Relaxed structures: CoNi3Si8

In CoNi3Si8, one Ni atom in 6 (site 2 of 2) was replaced by Mn, Zn or Pt. All runs used one cell of 24 atoms, in which the atoms and the lattice relaxed.

Mn substituting for Ni (site 2 of 2) in CoNi3Si8 (Pmmm), 1 in 6, relaxed in PBEsol (VASP):
{"group": "Fmm2", "cell": {"a": 7.548, "b": 10.762, "c": 15.112}, "sites": [["Co", "8b", 0.25, 0.25, 0.2479], ["Mn", "4a", 0, 0, 0.8766], ["Ni", "4a", 0, 0, 0.1282], ["Ni", "4a", 0, 0, 0.3755], ["Ni", "4a", 0, 0, 0.6207], ["Ni", "8b", 0.25, 0.25, 0.0017], ["Si", "8c", 0, 0.1228, 0.0003], ["Si", "8c", 0, 0.1239, 0.7509], ["Si", "8c", 0, 0.1271, 0.4976], ["Si", "8c", 0, 0.1285, 0.2521], ["Si", "16e", 0.2461, 0.1265, 0.8729], ["Si", "16e", 0.2499, 0.1248, 0.1266]]}

Zn substituting for Ni (site 2 of 2) in CoNi3Si8 (Pmmm), 1 in 6, relaxed in PBEsol (VASP):
{"group": "Fmm2", "cell": {"a": 7.7, "b": 10.805, "c": 15.305}, "sites": [["Co", "8b", 0.25, 0.25, 0.2491], ["Ni", "4a", 0, 0, 0.1261], ["Ni", "4a", 0, 0, 0.3756], ["Ni", "4a", 0, 0, 0.6237], ["Ni", "8b", 0.25, 0.25, 0.0006], ["Si", "8c", 0, 0.1252, 0.5007], ["Si", "8c", 0, 0.1263, 0.2494], ["Si", "8c", 0, 0.1305, 0.006], ["Si", "8c", 0, 0.1318, 0.7442], ["Si", "16e", 0.239, 0.1294, 0.3731], ["Si", "16e", 0.2498, 0.1247, 0.1266], ["Zn", "4a", 0, 0, 0.8757]]}

Pt substituting for Ni (site 2 of 2) in CoNi3Si8 (Pmmm), 1 in 6, relaxed in PBEsol (VASP):
{"group": "Fmm2", "cell": {"a": 7.634, "b": 10.847, "c": 15.274}, "sites": [["Co", "8b", 0.25, 0.25, 0.2475], ["Ni", "4a", 0, 0, 0.1288], ["Ni", "4a", 0, 0, 0.3755], ["Ni", "4a", 0, 0, 0.621], ["Ni", "8b", 0.25, 0.25, 0.0014], ["Pt", "4a", 0, 0, 0.8773], ["Si", "8c", 0, 0.1255, 0.499], ["Si", "8c", 0, 0.1268, 0.2504], ["Si", "8c", 0, 0.1297, 0.0082], ["Si", "8c", 0, 0.1304, 0.744], ["Si", "16e", 0.2393, 0.1317, 0.3727], ["Si", "16e", 0.2498, 0.1242, 0.1265]]}
